Computed properties of NiGe2P3 (Cm)

NiGe2P3 was built from NiSi2P3 (Imm2) by rearranging the Si and Ni atoms into a pattern of space group Cm, then replacing Si by Ge.

How was it computed?
Structure relaxed by r2SCAN in the program VASP. Relaxed separately: PBEsol (VASP), the machine-learned potential PET-OMat-S and LDA (GPAW).

Computing times, on virtual CPUs of a shared Intel Xeon server
Method | k-points | One run
r2SCAN (VASP) | 6×5×6 | not given
PBEsol (VASP) | 6×5×6 | not given
LDA (GPAW) | 6×5×6 | 3.8 min on 8 CPUs
SCAN (VASP) | 6×5×6 | not given
PET-OMat-S | n/a | under 1 s on 1 CPU
PBEsol+DMFT (w2dynamics) | 6×6×6 | not given
One run is the wall time to compute the 12-atom cell from scratch, at fixed geometry with those k-points, plus any analysis of its bands, orbitals and charges, which differs between methods. DMFT's k-points and times are for primitive cells, which can have fewer atoms, and one run covers its bands and all the iterations of its loop.

The properties listed below are for a state with no moment on Ni. The formation energy's elemental references include orthorhombic P. Optical values are for the mean permittivity over polarisations, from direct transitions, broadened by 0.1 eV or more, and lack excitons, local fields and phonons. They have a k-mesh of their own (8×8×8), which can leave them a few per cent off. Free electrons have Gaussian fillings of 0.2 eV here, and an assumed damping of 0.1 eV. In tests on known metals, the reflectance of orange or red light was typically 5 points off, but up to 30 in coloured ones such as copper and gold. In tests on known crystals, the index and extinction at 193 nm were typically 0.1 off, and at times 0.6. The density of states is a broadened average over interpolated bands, and can be 20% or more from the value at the Fermi level itself.

What does the calculation predict?
Property | r2SCAN | PBEsol | PET-OMat-S | LDA
Formation energy (eV/atom) | −0.166 | −0.163 | −0.137 | −0.181
Volume per atom (Å³) | 18.42 | 18.32 | 19.03 | 17.99
Reflectance at 589 nm (%) | 37.4 | 41.7 | n/a | n/a
Refractive index at 589 nm | 3.38 | 3.71 | n/a | n/a
Extinction coefficient at 193 nm | 2.54 | 2.48 | n/a | n/a
Bulk modulus (GPa) | n/a | n/a | 81 | n/a
Density of states within 0.4 eV of E_F (states/eV per atom) | 0.26 | 0.27 | n/a | 0.27

It has no band gap in r2SCAN, and the states at the Fermi level are mainly Ni d and P p. Dynamical mean-field theory (PBEsol+DMFT in w2dynamics; U = 8.5 eV and J = 0.93 eV on Ni d; a static U of 2 eV on P p) describes the paramagnet at 600 K. Such results depend on U and J, and some true Mott insulators stay metals. The paramagnet is a Fermi liquid. It has a mass enhancement of 1.2 and no large unscreened d moment.

What is known of its stability?
At 0 K, PET-OMat-S finds no imaginary vibration at the zone centre.

Where are the atoms?
Monoclinic, Cm (No. 8), with a = 6.418 Å, b = 11.103 Å, c = 6.564 Å, β = 109.0°
Ge 2a (0.669, 0, 0.034), 2a (0.145, 0, 0.487), 4b (0.160, 0.3290, 0.486)
Ni 4b (0.159, 0.1674, 0.008)
P 4b (0.013, 0.3206, 0.112), 4b (0.047, 0.1677, 0.661), 2a (0.057, 0, 0.113), 2a (0.539, 0, 0.642)